Relaxed structures: HfSn3S7Se

One point defect at a time was put into HfSn3S7Se: S vacancy (site 1 of 7); S vacancy (site 3 of 7); Se-on-S antisite (site 4 of 7). The perfect cell has 36 atoms. Its lattice was held, and the atoms relaxed.

A neutral S vacancy (site 1 of 7) in HfSn3S7Se (P3m1), 36-atom cell, relaxed in PBE+D3(BJ) (VASP):
{"group": "P31m", "cell": {"a": 6.356, "c": 23.329}, "sites": [["Hf", "3c", 0, 0.6112, 0.9982], ["S", "1a", 0, 0, 0.3106], ["S", "1a", 0, 0, 0.5602], ["S", "1a", 0, 0, 0.8202], ["S", "2b", "1/3", "2/3", 0.0654], ["S", "2b", "1/3", "2/3", 0.31], ["S", "2b", "1/3", "2/3", 0.5602], ["S", "2b", "1/3", "2/3", 0.8208], ["S", "3c", 0, 0.2955, 0.9431], ["S", "3c", 0, 0.3314, 0.1832], ["S", "3c", 0, 0.3334, 0.4333], ["Se", "3c", 0, 0.3334, 0.6863], ["Sn", "3c", 0, 0.6663, 0.7566], ["Sn", "3c", 0, 0.6666, 0.4966], ["Sn", "3c", 0, 0.6673, 0.247]]}

A neutral S vacancy (site 3 of 7) in HfSn3S7Se (P3m1), 36-atom cell, relaxed in PBE+D3(BJ) (VASP):
35
Lattice="5.5044 3.178 0 5.5044 -3.178 0 0 0 -23.3286" pbc="T T T"
Hf 3.516 -0.076 -23.287
Hf 7.188 -0.077 -23.276
Hf 10.857 -0.079 -23.287
S 5.345 -1.14 -21.865
S 9.023 -1.135 -21.859
S 7.189 2.042 -21.859
S 7.119 -2.065 -19.077
S 5.431 0.858 -19.077
S 8.957 0.945 -18.673
Sn 3.428 0.12 -17.753
Sn 5.478 2.925 -17.753
Sn 7.142 -0.103 -16.9
S 1.78 -0.65 -16.007
S 3.988 1.883 -16.007
S 3.874 -1.99 -13.256
S 7.538 -1.958 -13.23
S 5.734 1.167 -13.23
Sn 5.708 -3.044 -11.773
Sn 3.878 0.125 -11.773
Sn 7.543 0.128 -11.728
S 2.037 -0.92 -10.282
S 5.683 -0.945 -10.269
S 3.882 2.24 -10.282
Se 7.324 -2.113 -7.355
Se 5.492 1.059 -7.355
Se 9.154 1.058 -7.355
Sn 3.643 -0.004 -5.713
Sn 7.313 -0.004 -5.705
Sn 10.983 -0.005 -5.713
S 5.469 -1.069 -4.229
S 9.143 -1.069 -4.228
S 7.306 2.113 -4.228
S 7.187 -2.193 -1.376
S 5.355 0.981 -1.376
S 9.021 0.982 -1.377

A neutral Se-on-S antisite (site 4 of 7) in HfSn3S7Se (P3m1), 36-atom cell, relaxed in PBE+D3(BJ) (VASP):
{"group": "P31m", "cell": {"a": 6.356, "c": 23.329}, "sites": [["Hf", "3c", 0, 0.3333, 0.0015], ["S", "1a", 0, 0, 0.184], ["S", "1a", 0, 0, 0.9407], ["S", "2b", "1/3", "2/3", 0.1839], ["S", "2b", "1/3", "2/3", 0.435], ["S", "2b", "1/3", "2/3", 0.9407], ["S", "3c", 0, 0.6658, 0.3105], ["S", "3c", 0, 0.6667, 0.0625], ["S", "3c", 0, 0.6667, 0.8194], ["S", "3c", 0, 0.6676, 0.5619], ["Se", "1a", 0, 0, 0.4282], ["Se", "1a", 0, 0, 0.6854], ["Se", "2b", "1/3", "2/3", 0.6854], ["Sn", "3c", 0, 0.3333, 0.2471], ["Sn", "3c", 0, 0.3334, 0.7558], ["Sn", "3c", 0, 0.3365, 0.4984]]}
